Relaxed structures: CsAcSSe

One point defect at a time was put into CsAcSSe: S-on-Se antisite; H interstitial; Cu interstitial. The perfect cell has 28 atoms. Its lattice was held, and the atoms relaxed.

A neutral S-on-Se antisite in CsAcSSe (R3m), 28-atom cell, relaxed in r2SCAN (VASP):
{"group": "R3", "cell": {"a": 11.967, "c": 25.195}, "sites": [["Ac", "3a", 0, 0, 0.4511], ["Ac", "9b", 0.0488, 0.2387, 0.1177], ["Ac", "9b", 0.1453, 0.7135, 0.4518], ["Cs", "3a", 0, 0, 0.2867], ["Cs", "9b", 0.0467, 0.2324, 0.9516], ["Cs", "9b", 0.1438, 0.7159, 0.2868], ["S", "3a", 0, 0, 0.0572], ["S", "3a", 0, 0, 0.8481], ["S", "9b", 0.0478, 0.2392, 0.7238], ["S", "9b", 0.1417, 0.7132, 0.0577], ["Se", "9b", 0.0483, 0.239, 0.5204], ["Se", "9b", 0.1432, 0.7155, 0.8537]]}

A neutral S-on-Se antisite in CsAcSSe (R3m), 28-atom cell, relaxed in PBEsol (VASP):
{"group": "R3", "cell": {"a": 11.82, "c": 24.727}, "sites": [["Ac", "3a", 0, 0, 0.2634], ["Ac", "9b", 0.0468, 0.812, 0.9293], ["Ac", "9b", 0.1434, 0.4279, 0.2635], ["Cs", "3a", 0, 0, 0.4276], ["Cs", "9b", 0.0491, 0.8104, 0.0941], ["Cs", "9b", 0.1475, 0.4342, 0.4294], ["S", "3a", 0, 0, 0.6575], ["S", "3a", 0, 0, 0.8656], ["S", "9b", 0.0463, 0.8081, 0.3237], ["S", "9b", 0.142, 0.4275, 0.6576], ["Se", "9b", 0.0487, 0.81, 0.5267], ["Se", "9b", 0.1428, 0.4279, 0.86]]}

A neutral H interstitial in CsAcSSe (R3m), 28-atom cell, spin-polarized, relaxed in r2SCAN (VASP):
29
Lattice="6.7844 -1.3057 -8.3983 2.2615 -6.5283 8.3983 -4.523 -5.2227 -8.3983" pbc="T T T"
H 3.822 -7.338 -11.393
S 2.189 -6.396 -10.992
Cs 2.293 -9.078 -8.441
Cs -0.002 -5.124 -8.449
Cs 4.568 -5.142 -8.438
Se -2.238 -6.455 -6.01
Se 0.002 -10.352 -5.948
Se 4.56 -10.384 -5.935
Se 2.279 -6.461 -5.944
Se 6.814 -6.445 -5.937
Se 4.579 -2.525 -5.942
Ac 2.247 -11.643 -4.243
Ac 4.547 -7.761 -4.203
Ac -0.011 -7.73 -4.184
Ac -2.22 -3.881 -4.198
Ac 2.315 -3.842 -4.213
Ac 6.854 -3.838 -4.199
S -2.228 -9.122 -2.666
S 2.269 -9.051 -2.694
S 6.799 -9.092 -2.683
S 0.083 -5.122 -2.667
S 4.578 -5.146 -2.686
S 2.294 -1.23 -2.7
Cs -2.239 -11.682 -0.07
Cs 4.546 -7.766 -0.058
Cs 2.298 -3.843 -0.073
Cs 0.025 -7.758 -0.047
Se 2.284 -9.084 2.459
Ac 2.276 -6.474 4.195

A neutral H interstitial in CsAcSSe (R3m), 28-atom cell, spin-polarized, relaxed in PBEsol (VASP):
29
Lattice="6.7016 -1.2897 -8.2423 2.2339 -6.4486 8.2423 -4.4677 -5.1589 -8.2423" pbc="T T T"
H 3.738 -7.226 -11.22
S 2.191 -6.336 -10.781
Cs 2.257 -8.974 -8.277
Cs 0.007 -5.063 -8.291
Cs 4.514 -5.077 -8.278
Se -2.211 -6.376 -5.924
Se 4.505 -10.256 -5.843
Se 0.002 -10.223 -5.838
Se 2.246 -6.384 -5.844
Se 6.733 -6.374 -5.844
Se 4.52 -2.495 -5.846
Ac 2.229 -11.505 -4.155
Ac 4.489 -7.668 -4.118
Ac -0.021 -7.631 -4.093
Ac -2.187 -3.83 -4.129
Ac 2.286 -3.797 -4.127
Ac 6.77 -3.798 -4.129
S -2.209 -9.004 -2.598
S 6.714 -8.983 -2.624
S 2.241 -8.94 -2.633
S 0.074 -5.055 -2.601
S 4.524 -5.083 -2.627
S 2.271 -1.216 -2.637
Cs -2.213 -11.539 -0.068
Cs 4.494 -7.664 -0.053
Cs 2.273 -3.802 -0.069
Cs 0.028 -7.665 -0.044
Se 2.264 -8.968 2.397
Ac 2.25 -6.394 4.129

A neutral Cu interstitial in CsAcSSe (R3m), 28-atom cell, spin-polarized, relaxed in r2SCAN (VASP):
{"group": "R3", "cell": {"a": 11.967, "c": 25.195}, "sites": [["Ac", "3a", 0, 0, 0.5929], ["Ac", "9b", 0.0451, 0.2372, 0.2575], ["Ac", "9b", 0.1374, 0.7158, 0.597], ["Cs", "3a", 0, 0, 0.4279], ["Cs", "9b", 0.0491, 0.2421, 0.0932], ["Cs", "9b", 0.1363, 0.7145, 0.426], ["Cu", "3a", 0, 0, 0.8604], ["S", "3a", 0, 0, 0.1964], ["S", "9b", 0.0424, 0.213, 0.8627], ["S", "9b", 0.1444, 0.7164, 0.1986], ["Se", "3a", 0, 0, 0.9975], ["Se", "9b", 0.0425, 0.2365, 0.662], ["Se", "9b", 0.1467, 0.7104, 0.9937]]}

A neutral Cu interstitial in CsAcSSe (R3m), 28-atom cell, spin-polarized, relaxed in PBEsol (VASP):
{"group": "R3", "cell": {"a": 11.82, "c": 24.727}, "sites": [["Ac", "3a", 0, 0, 0.9789], ["Ac", "9b", 0.0493, 0.8032, 0.6411], ["Ac", "9b", 0.1401, 0.4295, 0.9811], ["Cs", "3a", 0, 0, 0.1435], ["Cs", "9b", 0.0477, 0.8035, 0.8119], ["Cs", "9b", 0.141, 0.4244, 0.1454], ["Cu", "3a", 0, 0, 0.7095], ["S", "3a", 0, 0, 0.3757], ["S", "9b", 0.0498, 0.8111, 0.0401], ["S", "9b", 0.1623, 0.453, 0.3754], ["Se", "3a", 0, 0, 0.5741], ["Se", "9b", 0.0425, 0.8134, 0.2438], ["Se", "9b", 0.1392, 0.4307, 0.5753]]}
